Computed properties of Hg3Mn4S3Te4 (R3m)

Hg3Mn4S3Te4 was built from Cd3Zn4S3Te4 (R3m; itself made from ZnTe by substitution) by replacing Cd by Hg, then replacing Zn by Mn.

Structure relaxed by r2SCAN in the program VASP. Relaxed separately: PBEsol (VASP) and the machine-learned potential PET-OMat-S.

Computing times, on virtual CPUs of a shared Intel Xeon server
Method | k-points | One run
r2SCAN (VASP) | 9×9×9 | not given
PBEsol (VASP) | 9×9×9 | not given
PET-OMat-S | n/a | under 1 s on 1 CPU
PBEsol+DMFT (w2dynamics) | 10×10×10 | 32 min on 16 CPUs
One run is the wall time to compute the 14-atom cell from scratch, at fixed geometry with those k-points, plus any analysis of its bands, orbitals and charges, which differs between methods. DMFT's k-points and times are for primitive cells, which can have fewer atoms, and one run covers its bands and all the iterations of its loop.

The formation energy's elemental references include antiferromagnetic fcc Mn and the S8 molecule. The density of states is a broadened average over interpolated bands, and can be 20% or more from the value at the Fermi level itself. The spins were started parallel, and another order may lie lower.

The crystal is trigonal (R3m). Its primitive cell in POSCAR format:
Hg3Mn4S3Te4
1.0
2.1764 3.7696 0
-2.1764 3.7696 0
0 -2.5131 24.906
S Mn Hg Te
3 4 3 4
Direct
0.9677 0.9677 0.9031
0.5399 0.5399 0.6198
0.6745 0.6745 0.0234
0.6418 0.6418 0.9254
0.9354 0.9354 0.8061
0.0665 0.0665 0.1995
0.3487 0.3487 0.046
0.2168 0.2168 0.6505
0.506 0.506 0.5179
0.786 0.786 0.3579
0.255 0.255 0.7649
0.8232 0.8232 0.4696
0.1028 0.1028 0.3085
0.3858 0.3858 0.1574

Formation energy (eV/atom): r2SCAN gives −0.483, PBEsol gives −0.078, PET-OMat-S gives −0.181
Spin moment per atom (μB): r2SCAN gives 1.42, PBEsol gives 1.39
Volume per atom (Å³): r2SCAN gives 29.19, PBEsol gives 27.76, PET-OMat-S gives 29.52
Bulk modulus (GPa): PET-OMat-S gives 39
Density of states within 0.4 eV of E_F (states/eV per atom): r2SCAN gives 0.06, PBEsol gives 0.38

It has no band gap in r2SCAN. Dynamical mean-field theory (PBEsol+DMFT in w2dynamics; U = 6 eV and J = 0.76 eV on Mn d; a static U of 3 eV on S p and 2 eV on Te p) describes the paramagnet at 600 K. Such results depend on U and J, and some true Mott insulators stay metals. The paramagnet is a semimetal, or has a gap too narrow to survive at this temperature. It has unscreened d moments of up to 4.6 μB.

At 0 K, PET-OMat-S finds a vibration that is very soft or unstable.